Sr2PbGeO6 (P4/mmm)

This crystal was modelled from Ba2PbSnO6 (P4/mmm; itself made from BaSnO3 by substitution) by replacing Ba by Sr, then replacing Sn by Ge.

Method
Structure relaxed by PBEsol in the program VASP. Relaxed separately: the machine-learned potential MACE-MPA-0.

Computing times, on virtual CPUs of a shared server
Method | k-points | One run
PBEsol (VASP) | 7×7×4 | 2.1 min on 1 CPU
MACE-MPA-0 | n/a | under 1 s on 1 CPU
One run is the wall time to compute the 10-atom cell from scratch, at fixed geometry with those k-points, plus any analysis of its bands, orbitals and charges, which differs between methods.

A machine-learned potential finds that this structure, once disturbed, distorts and gains at least 74 meV per atom. The density of states is a broadened average over interpolated bands, and can be 20% or more from the value at the Fermi level itself. The orbitals' densities at the program's own Fermi level add up to more than the PBEsol density of states. Two such values in three are over 10% too low, and some by half.

Structure
The crystal is tetragonal (P4/mmm). Its primitive cell in extended XYZ format, in Å:
10
Lattice="-4.0606 0 0 0 -4.0606 0 0 0 8.0128" pbc="T T T"
O 0 -2.03 0
O 0 0 2.193
O -2.03 0 0
O 0 -2.03 4.006
O 0 0 5.82
O -2.03 0 4.006
Ge 0 0 4.006
Sr -2.03 -2.03 2.197
Sr -2.03 -2.03 5.815
Pb 0 0 0

Stability
At 0 K, MACE-MPA-0 finds it unstable, with imaginary vibration at the zone centre (down to 174i cm⁻¹).

Properties
Method | Formation energy (eV/atom) | Volume per atom (Å³) | Bulk modulus (GPa) | Density of states at E_F (states/eV per atom)
PBEsol | −1.982 | 13.21 | n/a | 0.07
MACE-MPA-0 | −2.022 | 13.77 | 126 | n/a

It has no band gap in PBEsol, and the states at the Fermi level are mainly O p.